Relaxed structures: ZrTi3Si8

One point defect at a time was put into ZrTi3Si8: Si vacancy (site 1 of 3); Ti vacancy (site 1 of 2); Si-on-Ti antisite (site 2 of 2). The perfect cell has 24 atoms. Its lattice was held, and the atoms relaxed.

ZrTi3Si8 (C222), relaxed in PBE (VASP):
{"group": "C222", "cell": {"a": 8.392, "b": 8.68, "c": 4.882}, "sites": [["Si", "4e", 0.1689, 0, 0], ["Si", "4f", 0.1565, 0.5, 0.5], ["Si", "8l", 0.0898, 0.2556, 0.2431], ["Ti", "2b", 0, 0.5, 0], ["Ti", "4k", 0.25, 0.25, 0.748], ["Zr", "2d", 0, 0, 0.5]]}

A neutral Si vacancy (site 1 of 3) in ZrTi3Si8 (C222), 24-atom cell, relaxed in PBE (VASP):
23
Lattice="4.1962 -4.3402 4.8824 4.1962 4.3402 4.8824 -4.1962 4.3402 4.8824" pbc="T T T"
Ti 2.12 2.15 3.635
Si -0.793 2.203 3.683
Si 1.409 0.01 4.883
Ti 4.186 0.007 4.923
Si -2.787 4.33 4.882
Si 2.717 4.319 4.93
Ti 2.093 -2.157 6.109
Si 4.965 -2.126 6.079
Si 3.403 2.137 6.081
Ti -2.076 2.19 6.13
Si 0.77 2.212 6.062
Si 2.876 0 7.324
Si 5.51 0 7.324
Si -1.197 4.34 7.324
Zr 4.175 4.34 7.324
Ti 2.093 2.157 8.539
Si 4.965 2.126 8.569
Si -0.714 2.238 8.578
Si 0.77 6.468 8.585
Ti 4.186 -0.007 9.724
Si 2.717 4.361 9.717
Si 3.482 2.102 10.952
Zr 4.172 4.34 12.206

A neutral Ti vacancy (site 1 of 2) in ZrTi3Si8 (C222), 24-atom cell, relaxed in PBE (VASP):
23
Lattice="4.1962 -4.3402 4.8824 4.1962 4.3402 4.8824 -4.1962 4.3402 4.8824" pbc="T T T"
Si -0.803 2.209 3.716
Si 1.506 0.081 4.803
Si 2.69 4.259 4.803
Si -2.784 4.335 4.9
Ti -0.048 4.367 4.922
Si 4.903 -2.159 6.041
Si 3.471 2.086 6.047
Si 0.726 2.254 6.047
Ti 2.098 -2.17 6.103
Ti -2.098 2.17 6.135
Zr 0.06 0.031 7.294
Si 2.935 -0.017 7.328
Zr 4.136 4.309 7.294
Si 1.261 4.357 7.328
Si 5.563 -0.049 7.398
Si -1.367 4.389 7.398
Ti 2.098 2.17 8.53
Si 4.986 2.121 8.577
Si -0.79 2.219 8.577
Si 0.803 6.472 8.599
Ti 0.048 4.313 9.804
Si 2.784 4.345 9.783
Si 3.49 2.159 10.923

A neutral Si-on-Ti antisite (site 2 of 2) in ZrTi3Si8 (C222), 24-atom cell, relaxed in PBE (VASP):
24
Lattice="4.1962 -4.3402 4.8824 4.1962 4.3402 4.8824 -4.1962 4.3402 4.8824" pbc="T T T"
Ti 2.049 2.213 3.646
Si -0.793 2.27 3.767
Si 1.354 0 4.88
Ti 4.152 0 4.88
Si 4.907 -2.144 6.04
Si 3.361 2.122 6.078
Si 0.672 2.218 6.084
Si 5.52 -0.034 7.19
Si 2.788 -0.009 7.27
Zr 4.151 4.356 7.337
Si -1.408 4.349 7.372
Si 1.323 4.374 7.452
Ti 2.039 2.173 8.495
Si 4.868 2.122 8.559
Si -0.835 2.218 8.565
Si 0.71 6.484 8.602
Si 1.418 0 9.763
Si 4.776 0 9.763
Si 7.254 0 9.763
Si 2.784 4.34 9.763
Si 3.404 2.07 10.876
Ti 6.245 2.127 10.997
Ti 2.039 6.507 11.03
Zr 4.151 4.325 12.188
